Relaxed structures: Sn2CGe

Films of Sn2CGe with (11-20) faces were cut to different thicknesses. Each has the bulk's composition, and bare surfaces. Indices refer to the conventional cell of the ordered crystal (R3m). The in-plane lattice was held at the bulk's, and all atoms relaxed.

Sn2CGe (R3m), relaxed in LDA (VASP):
{"group": "R3m", "cell": {"a": 3.871, "c": 19.699}, "sites": [["C", "3a", 0, 0, 0], ["Ge", "3a", 0, 0, 0.4968], ["Sn", "3a", 0, 0, 0.3641], ["Sn", "3a", 0, 0, 0.8891]]}

The (11-20) surface of Sn2CGe (R3m), 3.9 Å film, relaxed in LDA (VASP):
8
Lattice="6.9366 0.003 0 -2.163 6.3463 0 0 0 14.9366" pbc="T T F"
Ge 3.306 0.123 5.858
C 5.621 3.301 6.971
Sn 3.772 2.358 7.207
Sn -0.878 5.33 7.202
Sn 0.204 2.157 7.734
Sn 2.691 5.531 7.729
C 6.703 0.128 7.966
Ge 2.224 3.296 9.078

The (11-20) surface of Sn2CGe (R3m), 5.8 Å film, relaxed in LDA (VASP):
12
Lattice="6.9366 0.003 0 -2.163 6.3463 0 0 0 16.8732" pbc="T T F"
Ge 1.379 6.111 5.945
Sn 3.911 2.405 6.587
Sn -1.227 5.36 6.774
C 5.577 3.348 7.724
C 6.78 0.017 8.437
Sn 0.289 2.067 8.437
Ge 2.378 3.423 8.437
Sn 2.414 6.076 8.437
C 5.577 3.348 9.149
Sn -1.227 5.36 10.099
Sn 3.911 2.405 10.287
Ge 1.379 6.111 10.928

The (11-20) surface of Sn2CGe (R3m), 7.7 Å film, relaxed in LDA (VASP):
16
Lattice="6.9366 0.003 0 -2.163 6.3463 0 0 0 18.8098" pbc="T T F"
Ge 1.418 6.099 5.775
Sn 3.853 2.252 6.661
C 5.632 3.315 6.99
Sn -0.966 5.4 6.983
Sn 2.588 5.814 8.22
C 6.845 0.098 8.414
Ge 2.284 3.254 8.447
Sn -0.173 2.34 8.505
Sn -1.255 5.514 10.305
Ge 3.366 0.081 10.363
C 5.763 3.271 10.395
Sn 3.669 2.641 10.59
C 6.714 0.142 11.82
Sn 0.116 2.227 11.827
Sn 2.772 5.425 12.149
Ge 2.5 2.926 13.035
